Relaxed structures: Cd4ZnS4Se

In Cd4ZnS4Se, one Cd atom in 12 (site 4 of 4) was replaced by Ag, In or Hg. All runs used one cell of 30 atoms, in which the atoms and the lattice relaxed.

Cd4ZnS4Se (Imm2), relaxed in r2SCAN:
{"group": "Imm2", "cell": {"a": 4.105, "b": 4.105, "c": 29.38}, "sites": [["Cd", "2b", 0, 0.5, 0.198], ["Cd", "2b", 0, 0.5, 0.596], ["Cd", "2b", 0, 0.5, 0.8098], ["Cd", "2b", 0, 0.5, 0.9942], ["S", "2a", 0, 0, 0.0451], ["S", "2a", 0, 0, 0.4432], ["S", "2a", 0, 0, 0.647], ["S", "2a", 0, 0, 0.8609], ["Se", "2a", 0, 0, 0.2539], ["Zn", "2b", 0, 0.5, 0.4021]]}

Cd4ZnS4Se (Imm2), relaxed in r2SCAN+D3(BJ)-ATM:
{"group": "Imm2", "cell": {"a": 4.088, "b": 4.089, "c": 29.278}, "sites": [["Cd", "2b", 0, 0.5, 0.198], ["Cd", "2b", 0, 0.5, 0.596], ["Cd", "2b", 0, 0.5, 0.8098], ["Cd", "2b", 0, 0.5, 0.9941], ["S", "2a", 0, 0, 0.045], ["S", "2a", 0, 0, 0.4431], ["S", "2a", 0, 0, 0.647], ["S", "2a", 0, 0, 0.861], ["Se", "2a", 0, 0, 0.2539], ["Zn", "2b", 0, 0.5, 0.4021]]}

Cd4ZnS4Se (Imm2), relaxed in HSE12s:
{"group": "Imm2", "cell": {"a": 4.117, "b": 4.117, "c": 29.363}, "sites": [["Cd", "2a", 0, 0, 0.0054], ["Cd", "2a", 0, 0, 0.1907], ["Cd", "2a", 0, 0, 0.4038], ["Cd", "2a", 0, 0, 0.8021], ["S", "2b", 0, 0.5, 0.1398], ["S", "2b", 0, 0.5, 0.353], ["S", "2b", 0, 0.5, 0.5562], ["S", "2b", 0, 0.5, 0.9546], ["Se", "2b", 0, 0.5, 0.7464], ["Zn", "2a", 0, 0, 0.5979]]}

Ag substituting for Cd (site 4 of 4) in Cd4ZnS4Se (Imm2), 1 in 12, relaxed in r2SCAN:
30
Lattice="4.0816 4.0738 0 8.149 -4.0596 0 -2.0408 -2.0369 -14.8254" pbc="T T T"
Cd 2.038 -2.019 -14.676
Cd 6.111 -2.041 -14.676
Cd 2.041 2.037 -14.668
S 0.003 -2.035 -13.144
S 4.075 -2.03 -13.145
S 8.146 -2.025 -13.144
Zn 4.072 -4.066 -11.931
Zn 0 0 -11.931
Zn 4.077 0.006 -11.931
S 6.11 -4.063 -10.697
S 2.039 0.003 -10.697
S 6.115 0.007 -10.698
Cd 2.037 -2.033 -9.185
Cd 6.112 -2.027 -9.185
Cd 2.041 2.037 -9.179
Se 4.075 -2.03 -7.521
Se 8.148 -2.017 -7.524
Se 4.083 2.031 -7.524
Cd 0 0 -5.854
Cd 4.065 0.002 -5.838
Cd 8.166 0.013 -5.838
S 2.029 0.022 -4.365
S 10.201 -0.008 -4.365
S 6.115 0.007 -4.343
Cd 6.149 -2.065 -2.838
Ag 2.041 2.037 -2.848
Cd 6.081 2.079 -2.838
S 4.075 -2.03 -1.355
S 8.175 -2.033 -1.339
S 4.056 2.047 -1.339

Ag substituting for Cd (site 4 of 4) in Cd4ZnS4Se (Imm2), 1 in 12, relaxed in PBEsol:
30
Lattice="4.0468 4.0382 0 8.084 -4.0286 0 -2.0234 -2.0191 -14.6742" pbc="T T T"
Cd 2.023 -1.998 -14.536
Cd 6.061 -2.03 -14.536
Cd 2.023 2.019 -14.533
S 0.002 -2.018 -13.021
S 4.042 -2.014 -13.02
S 8.082 -2.011 -13.021
Zn 4.04 -4.034 -11.812
Zn 0 0 -11.812
Zn 4.044 0.005 -11.812
S 6.062 -4.032 -10.584
S 2.022 0.003 -10.584
S 6.065 0.005 -10.586
Cd 2.02 -2.016 -9.087
Cd 6.064 -2.012 -9.087
Cd 2.023 2.019 -9.08
Se 4.042 -2.014 -7.439
Se 8.082 -2.005 -7.439
Se 4.049 2.014 -7.439
Cd 0 0 -5.779
Cd 4.027 -0.001 -5.77
Cd 8.104 0.011 -5.77
S 2.013 0.034 -4.305
S 6.065 0.005 -4.298
S 10.118 -0.024 -4.305
Cd 6.098 -2.048 -2.81
Ag 2.023 2.019 -2.819
Cd 6.033 2.058 -2.81
S 4.042 -2.014 -1.344
S 8.12 -2.018 -1.342
S 4.01 2.028 -1.342

Ag substituting for Cd (site 4 of 4) in Cd4ZnS4Se (Imm2), 1 in 12, relaxed in r2SCAN+D3(BJ)-ATM:
30
Lattice="4.0649 4.0547 0 8.1174 -4.0423 0 -2.0325 -2.0273 -14.7738" pbc="T T T"
Cd 2.031 -2.01 -14.625
Cd 6.087 -2.032 -14.625
Cd 2.032 2.027 -14.617
S 0.003 -2.026 -13.098
S 4.059 -2.021 -13.099
S 8.115 -2.016 -13.098
Zn 4.057 -4.048 -11.89
Zn 0 0 -11.89
Zn 4.061 0.005 -11.89
S 6.086 -4.046 -10.662
S 2.031 0.003 -10.662
S 6.091 0.006 -10.663
Cd 2.03 -2.023 -9.154
Cd 6.087 -2.019 -9.154
Cd 2.032 2.027 -9.147
Se 4.059 -2.021 -7.496
Se 8.115 -2.009 -7.498
Se 4.067 2.021 -7.498
Cd 0 0 -5.833
Cd 4.05 0.001 -5.816
Cd 8.132 0.012 -5.816
S 2.022 0.024 -4.349
S 6.091 0.006 -4.326
S 10.161 -0.011 -4.349
Cd 6.126 -2.057 -2.827
Ag 2.032 2.027 -2.838
Cd 6.057 2.07 -2.827
S 4.059 -2.021 -1.351
S 8.144 -2.024 -1.335
S 4.038 2.036 -1.335

Ag substituting for Cd (site 4 of 4) in Cd4ZnS4Se (Imm2), 1 in 12, relaxed in HSE06:
30
Lattice="4.0991 4.0902 0 8.1863 -4.0782 0 -2.0496 -2.0451 -14.8193" pbc="T T T"
Cd 6.138 -2.052 -14.679
Cd 2.048 -2.026 -14.679
Cd 2.05 2.045 -14.677
S 0.002 -2.043 -13.153
S 4.093 -2.039 -13.152
S 8.184 -2.035 -13.153
Zn 4.092 -4.084 -11.926
Zn 0 0 -11.926
Zn 4.095 0.006 -11.926
S 6.138 -4.081 -10.675
S 2.048 0.003 -10.675
S 6.143 0.006 -10.677
Cd 2.046 -2.042 -9.171
Cd 6.14 -2.036 -9.171
Cd 2.05 2.045 -9.165
Se 4.093 -2.039 -7.514
Se 8.185 -2.028 -7.514
Se 4.1 2.04 -7.514
Cd 0 0 -5.844
Cd 4.082 0 -5.832
Cd 8.203 0.012 -5.832
S 2.04 0.011 -4.369
S 10.245 0.001 -4.369
S 6.143 0.006 -4.347
Cd 6.173 -2.07 -2.84
Ag 2.05 2.045 -2.849
Cd 6.113 2.082 -2.84
S 4.093 -2.039 -1.358
S 8.201 -2.04 -1.343
S 4.084 2.052 -1.343

In substituting for Cd (site 4 of 4) in Cd4ZnS4Se (Imm2), 1 in 12, relaxed in r2SCAN:
30
Lattice="4.1235 4.1276 0 8.2361 -4.1168 0 -2.0617 -2.0638 -14.7507" pbc="T T T"
Cd 2.059 -2.077 -14.55
Cd 6.177 -2.04 -14.55
Cd 2.062 2.064 -14.536
S 0.001 -2.062 -13.059
S 4.118 -2.058 -13.06
S 8.235 -2.055 -13.059
Zn 4.117 -4.119 -11.85
Zn 0 0 -11.849
Zn 4.119 0.002 -11.85
S 6.18 0.005 -10.651
S 6.177 -4.12 -10.649
S 2.059 0.003 -10.649
Cd 2.061 -2.06 -9.152
Cd 6.175 -2.057 -9.152
Cd 2.062 2.064 -9.151
Se 4.118 -2.058 -7.503
Se 8.237 -2.049 -7.507
Se 4.123 2.06 -7.507
Cd 0 0 -5.887
Cd 4.139 0.002 -5.869
Cd 8.221 0.009 -5.869
S 2.06 0.002 -4.339
S 6.18 0.005 -4.342
S 10.299 0.009 -4.339
Cd 6.157 -2.037 -2.833
Cd 6.203 2.047 -2.833
In 2.062 2.064 -2.834
S 4.118 -2.058 -1.316
S 8.238 -2.054 -1.322
S 4.122 2.065 -1.322

In substituting for Cd (site 4 of 4) in Cd4ZnS4Se (Imm2), 1 in 12, relaxed in PBEsol:
30
Lattice="4.091 4.0954 0 8.1694 -4.0828 0 -2.0455 -2.0477 -14.6149" pbc="T T T"
Cd 2.041 -2.062 -14.421
Cd 6.129 -2.021 -14.421
Cd 2.045 2.048 -14.407
S 0 -2.046 -12.943
S 4.085 -2.041 -12.947
S 8.169 -2.037 -12.943
Zn 4.083 -4.085 -11.742
Zn 0 0 -11.74
Zn 4.086 0.002 -11.742
S 6.127 -4.086 -10.547
S 2.043 0.003 -10.547
S 6.13 0.006 -10.548
Cd 2.046 -2.043 -9.065
Cd 6.124 -2.039 -9.065
Cd 2.045 2.048 -9.065
Se 4.085 -2.041 -7.429
Se 8.17 -2.032 -7.435
Se 4.09 2.045 -7.435
Cd 0 0 -5.829
Cd 4.108 0.005 -5.811
Cd 8.152 0.008 -5.811
S 2.045 -0.004 -4.303
S 6.13 0.006 -4.3
S 10.216 0.017 -4.303
Cd 6.107 -2.02 -2.808
In 2.045 2.048 -2.809
Cd 6.153 2.033 -2.808
S 4.085 -2.041 -1.307
S 8.165 -2.036 -1.308
S 4.095 2.049 -1.308

In substituting for Cd (site 4 of 4) in Cd4ZnS4Se (Imm2), 1 in 12, relaxed in r2SCAN+D3(BJ)-ATM:
30
Lattice="4.1063 4.1103 0 8.2021 -4.0998 0 -2.0531 -2.0551 -14.6978" pbc="T T T"
Cd 2.051 -2.068 -14.496
Cd 6.151 -2.032 -14.496
Cd 2.053 2.055 -14.482
S 0.001 -2.053 -13.01
S 4.101 -2.05 -13.011
S 8.201 -2.047 -13.01
Zn 4.1 -4.102 -11.807
Zn 0 0 -11.807
Zn 4.102 0.002 -11.807
S 6.152 -4.103 -10.613
S 2.051 0.003 -10.613
S 6.154 0.005 -10.614
Cd 2.052 -2.051 -9.121
Cd 6.15 -2.048 -9.121
Cd 2.053 2.055 -9.12
Se 4.101 -2.05 -7.478
Se 8.203 -2.04 -7.481
Se 4.105 2.051 -7.481
Cd 0 0 -5.867
Cd 4.122 0.001 -5.848
Cd 8.187 0.009 -5.848
S 2.052 -0.001 -4.325
S 6.154 0.005 -4.327
S 10.257 0.012 -4.325
Cd 6.131 -2.028 -2.822
Cd 6.177 2.039 -2.822
In 2.053 2.055 -2.823
S 4.101 -2.05 -1.309
S 8.201 -2.046 -1.314
S 4.108 2.057 -1.314

Hg substituting for Cd (site 4 of 4) in Cd4ZnS4Se (Imm2), 1 in 12, relaxed in r2SCAN:
30
Lattice="4.1073 4.1075 0 8.2138 -4.1069 0 -2.0536 -2.0538 -14.7028" pbc="T T T"
Cd 2.053 -2.059 -14.526
Cd 6.161 -2.048 -14.526
Cd 2.054 2.054 -14.523
S 0.001 -2.054 -13.027
S 4.107 -2.053 -13.027
S 8.213 -2.053 -13.027
Zn 4.107 -4.107 -11.821
Zn 0 0 -11.821
Zn 4.107 0 -11.821
S 6.161 -4.107 -10.613
S 2.053 0.001 -10.613
S 6.161 0 -10.612
Cd 2.054 -2.053 -9.111
Cd 6.16 -2.054 -9.111
Cd 2.054 2.054 -9.111
Se 4.107 -2.053 -7.47
Se 8.214 -2.052 -7.47
Se 4.107 2.052 -7.47
Cd 0 0 -5.831
Cd 4.113 0 -5.828
Cd 8.208 0 -5.828
S 2.054 -0.017 -4.337
S 6.161 0 -4.322
S 10.267 0.017 -4.337
Cd 6.158 -2.052 -2.823
Hg 2.054 2.054 -2.823
Cd 6.163 2.052 -2.823
S 4.107 -2.053 -1.324
S 8.197 -2.052 -1.311
S 4.124 2.053 -1.311

Hg substituting for Cd (site 4 of 4) in Cd4ZnS4Se (Imm2), 1 in 12, relaxed in PBEsol:
30
Lattice="4.0742 4.0744 0 8.1474 -4.0734 0 -2.0371 -2.0372 -14.57" pbc="T T T"
Cd 2.037 -2.041 -14.4
Cd 6.11 -2.032 -14.4
Cd 2.037 2.037 -14.398
S 0.001 -2.037 -12.916
S 4.074 -2.037 -12.915
S 8.146 -2.036 -12.916
Zn 4.074 -4.074 -11.715
Zn 0 0 -11.716
Zn 4.074 0 -11.715
S 6.111 -4.074 -10.512
S 2.037 0.001 -10.512
S 6.111 0 -10.512
Cd 2.036 -2.036 -9.027
Cd 6.111 -2.037 -9.027
Cd 2.037 2.037 -9.026
Se 4.074 -2.037 -7.399
Se 8.148 -2.035 -7.398
Se 4.074 2.036 -7.398
Cd 0 0 -5.773
Cd 4.079 0 -5.77
Cd 8.143 0.001 -5.77
S 2.038 -0.016 -4.295
S 6.111 0 -4.283
S 10.184 0.017 -4.295
Cd 6.108 -2.034 -2.798
Hg 2.037 2.037 -2.798
Cd 6.114 2.035 -2.798
S 4.074 -2.037 -1.314
S 8.132 -2.036 -1.304
S 4.09 2.037 -1.304

Hg substituting for Cd (site 4 of 4) in Cd4ZnS4Se (Imm2), 1 in 12, relaxed in r2SCAN+D3(BJ)-ATM:
30
Lattice="4.0902 4.0904 0 8.1796 -4.0898 0 -2.0451 -2.0452 -14.651" pbc="T T T"
Cd 2.044 -2.05 -14.473
Cd 6.135 -2.039 -14.473
Cd 2.045 2.045 -14.471
S 0.001 -2.045 -12.98
S 4.09 -2.045 -12.98
S 8.179 -2.045 -12.98
Zn 4.09 -4.09 -11.779
Zn 0 0 -11.78
Zn 4.09 0 -11.779
S 6.135 -4.09 -10.577
S 2.045 0.001 -10.577
S 6.135 0 -10.577
Cd 2.045 -2.045 -9.081
Cd 6.135 -2.045 -9.081
Cd 2.045 2.045 -9.081
Se 4.09 -2.045 -7.445
Se 8.18 -2.043 -7.444
Se 4.09 2.044 -7.444
Cd 0 0 -5.81
Cd 4.096 0 -5.807
Cd 8.174 0 -5.807
S 2.046 -0.017 -4.321
S 6.135 0 -4.307
S 10.224 0.017 -4.321
Cd 6.133 -2.043 -2.812
Hg 2.045 2.045 -2.812
Cd 6.137 2.044 -2.812
S 4.09 -2.045 -1.318
S 8.163 -2.044 -1.305
S 4.107 2.045 -1.305

Hg substituting for Cd (site 4 of 4) in Cd4ZnS4Se (Imm2), 1 in 12, relaxed in HSE06:
30
Lattice="4.1213 4.1215 0 8.242 -4.1209 0 -2.0606 -2.0607 -14.7041" pbc="T T T"
Cd 2.06 -2.064 -14.541
Cd 6.182 -2.056 -14.541
Cd 2.061 2.061 -14.539
S 0 -2.061 -13.046
S 4.121 -2.06 -13.046
S 8.242 -2.06 -13.046
Zn 4.121 -4.121 -11.822
Zn 0 0 -11.822
Zn 4.121 0 -11.822
S 6.182 -4.121 -10.596
S 2.06 0 -10.596
S 6.182 0 -10.596
Cd 2.061 -2.06 -9.098
Cd 6.181 -2.061 -9.098
Cd 2.061 2.061 -9.098
Se 4.121 -2.06 -7.461
Se 8.242 -2.06 -7.461
Se 4.121 2.06 -7.461
Cd 0 0 -5.825
Cd 4.126 0.001 -5.824
Cd 8.238 0 -5.824
S 2.061 -0.012 -4.333
S 6.182 0 -4.323
S 10.302 0.012 -4.333
Cd 6.18 -2.059 -2.828
Hg 2.061 2.061 -2.828
Cd 6.184 2.06 -2.828
S 4.121 -2.06 -1.333
S 8.23 -2.059 -1.324
S 4.133 2.06 -1.324

Hg substituting for Cd (site 4 of 4) in Cd4ZnS4Se (Imm2), 1 in 12, relaxed in HSE12s:
30
Lattice="4.1189 4.1191 0 8.2373 -4.1187 0 -2.0594 -2.0596 -14.6874" pbc="T T T"
Cd 2.058 -2.063 -14.526
Cd 6.179 -2.055 -14.526
Cd 2.059 2.06 -14.525
S 0 -2.06 -13.034
S 4.119 -2.059 -13.035
S 8.237 -2.059 -13.034
Zn 4.119 -4.119 -11.809
Zn 0 0 -11.809
Zn 4.118 0 -11.809
S 6.178 -4.119 -10.581
S 2.059 0 -10.581
S 6.178 0 -10.581
Cd 2.06 -2.059 -9.086
Cd 6.178 -2.059 -9.086
Cd 2.059 2.06 -9.086
Se 4.119 -2.059 -7.451
Se 8.237 -2.059 -7.451
Se 4.119 2.059 -7.451
Cd 0 0 -5.818
Cd 4.123 0.001 -5.816
Cd 8.233 -0.001 -5.816
S 2.06 -0.011 -4.328
S 6.178 0 -4.318
S 10.296 0.012 -4.328
Cd 6.176 -2.058 -2.825
Hg 2.059 2.06 -2.825
Cd 6.18 2.058 -2.825
S 4.119 -2.059 -1.333
S 8.226 -2.058 -1.324
S 4.13 2.059 -1.324
